Relaxed structures: In5GaN6

One point defect at a time was put into In5GaN6: N vacancy (site 2 of 6); In vacancy (site 2 of 5). The perfect cell has 36 atoms. Its lattice was held, and the atoms relaxed.

A neutral N vacancy (site 2 of 6) in In5GaN6 (P3m1), 36-atom cell, relaxed in PBEsol:
{"group": "P31m", "cell": {"a": 6.023, "c": 16.955}, "sites": [["Ga", "3c", 0, 0.6654, 0.502], ["In", "1a", 0, 0, 0.0025], ["In", "1a", 0, 0, 0.3438], ["In", "1a", 0, 0, 0.658], ["In", "2b", "1/3", "2/3", 0.0013], ["In", "2b", "1/3", "2/3", 0.3399], ["In", "2b", "1/3", "2/3", 0.6596], ["In", "3c", 0, 0.6684, 0.8301], ["In", "3c", 0, 0.6828, 0.1697], ["N", "1a", 0, 0, 0.4713], ["N", "1a", 0, 0, 0.7857], ["N", "2b", "1/3", "2/3", 0.1286], ["N", "2b", "1/3", "2/3", 0.4687], ["N", "2b", "1/3", "2/3", 0.7876], ["N", "3c", 0, 0.6654, 0.6161], ["N", "3c", 0, 0.6688, 0.9587], ["N", "3c", 0, 0.6695, 0.2965]]}

A neutral In vacancy (site 2 of 5) in In5GaN6 (P3m1), 36-atom cell, spin-polarized, relaxed in PBEsol:
{"group": "P31m", "cell": {"a": 6.023, "c": 16.955}, "sites": [["Ga", "3c", 0, 0.6674, 0.5018], ["In", "1a", 0, 0, 0.3406], ["In", "1a", 0, 0, 0.6579], ["In", "2b", "1/3", "2/3", 0.003], ["In", "2b", "1/3", "2/3", 0.3425], ["In", "2b", "1/3", "2/3", 0.6579], ["In", "3c", 0, 0.6628, 0.1714], ["In", "3c", 0, 0.6682, 0.8288], ["N", "1a", 0, 0, 0.143], ["N", "1a", 0, 0, 0.4696], ["N", "1a", 0, 0, 0.7846], ["N", "2b", "1/3", "2/3", 0.1287], ["N", "2b", "1/3", "2/3", 0.4707], ["N", "2b", "1/3", "2/3", 0.7844], ["N", "3c", 0, 0.64, 0.9531], ["N", "3c", 0, 0.6647, 0.2993], ["N", "3c", 0, 0.6668, 0.6155]]}
